Relaxed structures: InGaO3

In InGaO3, every In atom was replaced by Al or Sc. Each began in the structure of InGaO3, and the atoms and the lattice relaxed within its symmetry.

ScGaO3 (C2/m), held on the lattice of InGaO3, relaxed in PBEsol (VASP):
{"group": "C2/m", "cell": {"a": 11.229, "b": 3.151, "c": 6.758, "beta": 104.31}, "sites": [["Ga", "4i", 0.1527, 0.5, 0.3488], ["O", "4i", 0.0155, 0.5, 0.7848], ["O", "4i", 0.1605, 0, 0.5281], ["O", "4i", 0.2132, 0, 0.1495], ["Sc", "4i", 0.1336, 0, 0.8313]]}
